Relaxed structures: HfZr2CN2

In HfZr2CN2, one C atom in 4 was replaced by B, Si or P. All runs used one cell of 24 atoms, in which the atoms and the lattice relaxed.

HfZr2CN2 (P-3m1), relaxed in r2SCAN (VASP):
{"group": "P-3m1", "cell": {"a": 3.261, "c": 7.985}, "sites": [["C", "1b", 0, 0, 0.5], ["Hf", "1a", 0, 0, 0], ["N", "2d", "1/3", "2/3", 0.1528], ["Zr", "2d", "1/3", "2/3", 0.6634]]}

B substituting for C in HfZr2CN2 (P-3m1), 1 in 4, relaxed in r2SCAN (VASP):
{"group": "P-3m1", "cell": {"a": 6.543, "c": 8.013}, "sites": [["B", "1b", 0, 0, 0.5], ["C", "3f", 0, 0.5, 0.5], ["Hf", "1a", 0, 0, 0], ["Hf", "3e", 0, 0.5, 0], ["N", "2d", "1/3", "2/3", 0.8497], ["N", "6i", 0.1672, 0.3344, 0.1516], ["Zr", "2d", "1/3", "2/3", 0.3382], ["Zr", "6i", 0.1679, 0.3359, 0.6648]]}

Si substituting for C in HfZr2CN2 (P-3m1), 1 in 4, relaxed in r2SCAN (VASP):
{"group": "P-3m1", "cell": {"a": 6.611, "c": 8.094}, "sites": [["C", "3f", 0, 0.5, 0.5], ["Hf", "1a", 0, 0, 0], ["Hf", "3e", 0, 0.5, 0], ["N", "2d", "1/3", "2/3", 0.854], ["N", "6i", 0.1674, 0.3347, 0.149], ["Si", "1b", 0, 0, 0.5], ["Zr", "2d", "1/3", "2/3", 0.3389], ["Zr", "6i", 0.1761, 0.3522, 0.6731]]}

Si substituting for C in HfZr2CN2 (P-3m1), 1 in 4, relaxed in PBEsol (VASP):
{"group": "P-3m1", "cell": {"a": 6.564, "c": 8.026}, "sites": [["C", "3f", 0, 0.5, 0.5], ["Hf", "1a", 0, 0, 0], ["Hf", "3e", 0, 0.5, 0], ["N", "2d", "1/3", "2/3", 0.852], ["N", "6i", 0.1673, 0.3347, 0.1522], ["Si", "1b", 0, 0, 0.5], ["Zr", "2d", "1/3", "2/3", 0.3374], ["Zr", "6i", 0.176, 0.3519, 0.6758]]}

P substituting for C in HfZr2CN2 (P-3m1), 1 in 4, relaxed in r2SCAN (VASP):
{"group": "P-3m1", "cell": {"a": 6.597, "c": 8.075}, "sites": [["C", "3f", 0, 0.5, 0.5], ["Hf", "1a", 0, 0, 0], ["Hf", "3e", 0, 0.5, 0], ["N", "2d", "1/3", "2/3", 0.8533], ["N", "6i", 0.1664, 0.3329, 0.1505], ["P", "1b", 0, 0, 0.5], ["Zr", "2d", "1/3", "2/3", 0.337], ["Zr", "6i", 0.1766, 0.3532, 0.6725]]}
